Relaxed structures: Sc2SbS

One point defect at a time was put into Sc2SbS: S vacancy; Sc vacancy (site 2 of 2). The perfect cell has 28 atoms. Its lattice was held, and the atoms relaxed.

A neutral S vacancy in Sc2SbS (R3m), 28-atom cell, relaxed in r2SCAN:
{"group": "R3", "cell": {"a": 10.11, "c": 20.297}, "sites": [["S", "9b", 0.0464, 0.2377, 0.5519], ["S", "9b", 0.1416, 0.7144, 0.8846], ["Sb", "3a", 0, 0, 0.7183], ["Sb", "9b", 0.0462, 0.2352, 0.3812], ["Sb", "9b", 0.1459, 0.7129, 0.7131], ["Sc", "3a", 0, 0, 0.2852], ["Sc", "3a", 0, 0, 0.4779], ["Sc", "9b", 0.0473, 0.2366, 0.143], ["Sc", "9b", 0.0491, 0.2458, 0.9543], ["Sc", "9b", 0.1366, 0.7142, 0.4737], ["Sc", "9b", 0.1418, 0.7125, 0.2884]]}

A neutral S vacancy in Sc2SbS (R3m), 28-atom cell, relaxed in PBEsol:
{"group": "R3", "cell": {"a": 9.796, "c": 20.537}, "sites": [["S", "9b", 0.0482, 0.8082, 0.9255], ["S", "9b", 0.142, 0.4276, 0.2587], ["Sb", "3a", 0, 0, 0.4278], ["Sb", "9b", 0.0468, 0.8115, 0.0951], ["Sb", "9b", 0.1435, 0.4303, 0.4284], ["Sc", "3a", 0, 0, 0.6626], ["Sc", "3a", 0, 0, 0.8596], ["Sc", "9b", 0.0453, 0.8077, 0.5246], ["Sc", "9b", 0.0477, 0.8076, 0.3318], ["Sc", "9b", 0.1394, 0.424, 0.8578], ["Sc", "9b", 0.1427, 0.4293, 0.6632]]}

A neutral Sc vacancy (site 2 of 2) in Sc2SbS (R3m), 28-atom cell, relaxed in r2SCAN:
{"group": "R3", "cell": {"a": 10.11, "c": 20.297}, "sites": [["S", "3a", 0, 0, 0.0285], ["S", "9b", 0.0507, 0.2472, 0.6964], ["S", "9b", 0.139, 0.711, 0.0261], ["Sb", "3a", 0, 0, 0.8577], ["Sb", "9b", 0.0472, 0.234, 0.5223], ["Sb", "9b", 0.1422, 0.717, 0.8583], ["Sc", "3a", 0, 0, 0.4293], ["Sc", "9b", 0.0472, 0.2431, 0.2833], ["Sc", "9b", 0.0519, 0.2401, 0.0986], ["Sc", "9b", 0.1463, 0.7204, 0.6178], ["Sc", "9b", 0.147, 0.719, 0.43]]}

A neutral Sc vacancy (site 2 of 2) in Sc2SbS (R3m), 28-atom cell, relaxed in PBEsol:
{"group": "R3", "cell": {"a": 9.796, "c": 20.537}, "sites": [["S", "3a", 0, 0, 0.6861], ["S", "9b", 0.0452, 0.8052, 0.356], ["S", "9b", 0.1394, 0.4242, 0.6858], ["Sb", "3a", 0, 0, 0.8566], ["Sb", "9b", 0.0535, 0.8112, 0.5227], ["Sb", "9b", 0.1523, 0.4408, 0.857], ["Sc", "3a", 0, 0, 0.2914], ["Sc", "9b", 0.049, 0.8111, 0.9533], ["Sc", "9b", 0.0523, 0.8135, 0.7593], ["Sc", "9b", 0.1401, 0.4254, 0.0931], ["Sc", "9b", 0.147, 0.4267, 0.2854]]}
